Relaxed structures: MgZnO2

One point defect at a time was put into MgZnO2: O vacancy (site 2 of 6); Mg vacancy (site 1 of 3); Zn vacancy (site 1 of 3). The perfect cell has 32 atoms. Its lattice was held, and the atoms relaxed.

MgZnO2 (Pmm2), relaxed in r2SCAN:
{"group": "Pmm2", "cell": {"a": 3.23, "b": 6.446, "c": 9.08}, "sites": [["Mg", "1c", 0.5, 0, 0.7499], ["Mg", "1d", 0.5, 0.5, 0.2524], ["Mg", "2g", 0, 0.248, 0.0001], ["O", "1a", 0, 0, 0.3748], ["O", "1a", 0, 0, 0.8742], ["O", "1b", 0, 0.5, 0.3739], ["O", "1b", 0, 0.5, 0.8769], ["O", "2h", 0.5, 0.249, 0.6254], ["O", "2h", 0.5, 0.2527, 0.1243], ["Zn", "1c", 0.5, 0, 0.2483], ["Zn", "1d", 0.5, 0.5, 0.7498], ["Zn", "2g", 0, 0.2519, 0.5001]]}

MgZnO2 (Pmm2), relaxed in PBEsol:
{"group": "Pmm2", "cell": {"a": 3.235, "b": 6.451, "c": 9.076}, "sites": [["Mg", "1c", 0.5, 0, 0.7491], ["Mg", "1d", 0.5, 0.5, 0.2534], ["Mg", "2g", 0, 0.2477, 0.0002], ["O", "1a", 0, 0, 0.3749], ["O", "1a", 0, 0, 0.8737], ["O", "1b", 0, 0.5, 0.3749], ["O", "1b", 0, 0.5, 0.8762], ["O", "2h", 0.5, 0.2498, 0.6247], ["O", "2h", 0.5, 0.2525, 0.1248], ["Zn", "1c", 0.5, 0, 0.2485], ["Zn", "1d", 0.5, 0.5, 0.7496], ["Zn", "2g", 0, 0.2519, 0.5002]]}

MgZnO2 (Pmm2), relaxed in r2SCAN+D4:
{"group": "Pmm2", "cell": {"a": 3.222, "b": 6.429, "c": 9.056}, "sites": [["Mg", "1c", 0.5, 0, 0.7499], ["Mg", "1d", 0.5, 0.5, 0.2524], ["Mg", "2g", 0, 0.248, 0.0001], ["O", "1a", 0, 0, 0.3748], ["O", "1a", 0, 0, 0.8742], ["O", "1b", 0, 0.5, 0.3738], ["O", "1b", 0, 0.5, 0.877], ["O", "2h", 0.5, 0.2489, 0.6254], ["O", "2h", 0.5, 0.2528, 0.1242], ["Zn", "1c", 0.5, 0, 0.2482], ["Zn", "1d", 0.5, 0.5, 0.7499], ["Zn", "2g", 0, 0.2519, 0.5001]]}

A neutral O vacancy (site 2 of 6) in MgZnO2 (Pmm2), 32-atom cell, relaxed in r2SCAN:
31
Lattice="6.46 0 0 3.23 -6.4462 0 -3.23 0 -9.0799" pbc="T T T"
O 1.615 -4.807 -7.968
O 1.615 -1.611 -7.954
O 4.845 -4.816 -7.948
O -1.615 -1.631 -7.933
Zn 1.615 -6.43 -6.814
Zn 4.845 -6.422 -6.781
Mg 1.615 -3.216 -6.79
Mg 4.845 -3.24 -6.754
O 0.012 -3.224 -5.663
O 3.218 -3.224 -5.663
O 3.214 -6.389 -5.63
O 6.476 -6.389 -5.63
Zn 0.006 -1.606 -4.542
Zn 3.224 -1.606 -4.542
Zn 3.078 -4.776 -4.427
Zn 6.612 -4.776 -4.427
O 4.845 -4.844 -3.438
O 1.615 -1.637 -3.399
O 4.845 -1.59 -3.405
Zn 1.615 -3.396 -2.449
Zn 4.845 -3.235 -2.291
Mg 1.615 -0.011 -2.3
Mg 4.845 -0.023 -2.257
O 3.194 -3.24 -1.172
O 6.496 -3.24 -1.172
O 0 -0.001 -1.157
O 3.23 -0.001 -1.157
Mg 3.223 -4.843 -0.01
Mg 6.467 -4.843 -0.01
Mg 3.216 -1.618 -0.015
Mg 6.474 -1.618 -0.015

A neutral O vacancy (site 2 of 6) in MgZnO2 (Pmm2), 32-atom cell, relaxed in PBEsol:
31
Lattice="6.4696 0 0 3.2348 -6.4511 0 -3.2348 0 -9.0759" pbc="T T T"
O 1.617 -4.813 -7.959
O 4.852 -4.821 -7.938
O -1.617 -1.63 -7.925
O 1.617 -1.611 -7.945
Zn 1.617 -6.435 -6.809
Zn 4.852 -6.428 -6.778
Mg 1.617 -3.219 -6.777
Mg 4.852 -3.242 -6.741
O 3.219 -6.395 -5.626
O 6.485 -6.395 -5.626
O 0.013 -3.228 -5.649
O 3.222 -3.228 -5.649
Zn 0.006 -1.607 -4.538
Zn 3.229 -1.607 -4.538
Zn 3.085 -4.781 -4.424
Zn 6.62 -4.781 -4.424
O 4.852 -4.842 -3.442
O 1.617 -1.645 -3.403
O 4.852 -1.594 -3.41
Zn 1.617 -3.398 -2.449
Zn 4.852 -3.236 -2.292
Mg 1.617 -0.011 -2.306
Mg 4.852 -0.013 -2.27
O 3.197 -3.243 -1.18
O 6.507 -3.243 -1.18
O -0.001 0 -1.163
O 3.236 0 -1.163
Mg 3.227 -4.849 -0.01
Mg 6.477 -4.849 -0.01
Mg 3.222 -1.617 -0.016
Mg 6.483 -1.617 -0.016

A neutral Zn vacancy (site 1 of 3) in MgZnO2 (Pmm2), 32-atom cell, spin-polarized, relaxed in r2SCAN:
31
Lattice="6.46 0 0 3.23 -6.4462 0 -3.23 0 -9.0799" pbc="T T T"
Mg 0 -1.576 -9.067
Mg 3.23 -1.612 -9.073
O 1.623 -4.826 -7.957
O 4.837 -4.826 -7.957
O -1.618 -1.632 -7.961
O 1.618 -1.632 -7.961
Mg 1.612 -3.235 -6.789
Mg 4.848 -3.235 -6.789
Zn -1.615 -0.005 -6.838
Zn 1.615 -0.005 -6.838
O 0 -3.059 -5.775
O 3.23 -0.162 -5.787
O 3.23 -3.222 -5.694
O 0 0 -5.691
Zn 3.23 -4.824 -4.592
Zn 0 -1.644 -4.53
Zn 3.23 -1.631 -4.525
O 1.617 -1.6 -3.395
O 4.843 -1.6 -3.395
O 1.828 -4.819 -3.3
O 4.632 -4.819 -3.3
Zn 1.625 -3.214 -2.262
Zn 4.835 -3.214 -2.262
Mg 1.603 -0.009 -2.257
Mg 4.857 -0.009 -2.257
O 6.46 -6.435 -1.151
O 3.23 -3.192 -1.085
O 6.46 -3.226 -1.133
O 0 -0.023 -1.108
Mg 3.23 -4.848 -0.002
Mg 6.46 -4.846 -0.008

A neutral Zn vacancy (site 1 of 3) in MgZnO2 (Pmm2), 32-atom cell, spin-polarized, relaxed in PBEsol:
31
Lattice="6.4696 0 0 3.2348 -6.4511 0 -3.2348 0 -9.0759" pbc="T T T"
Mg 0 -1.577 -9.064
Mg 3.235 -1.605 -9.072
O -1.619 -1.635 -7.956
O 1.619 -1.635 -7.956
O 1.622 -4.833 -7.945
O 4.847 -4.833 -7.945
Mg 1.616 -3.239 -6.771
Mg 4.854 -3.239 -6.771
Zn -1.626 -0.009 -6.826
Zn 1.626 -0.009 -6.826
O 0 -3.038 -5.767
O 3.235 -0.178 -5.785
O 3.235 -6.439 -5.683
O 3.235 -3.24 -5.674
Zn 3.235 -4.827 -4.555
Zn 0 -1.634 -4.527
Zn 3.235 -1.634 -4.529
O 1.62 -1.606 -3.397
O 4.85 -1.606 -3.397
O 1.795 -4.815 -3.314
O 4.674 -4.815 -3.314
Zn 1.621 -3.226 -2.273
Zn 4.848 -3.226 -2.273
Mg 1.613 -0.001 -2.268
Mg 4.856 -0.001 -2.268
O 6.47 -6.441 -1.15
O 3.235 -3.196 -1.104
O 6.47 -3.227 -1.137
O 0 -0.018 -1.122
Mg 3.235 -4.854 -0.004
Mg 6.47 -4.853 -0.003
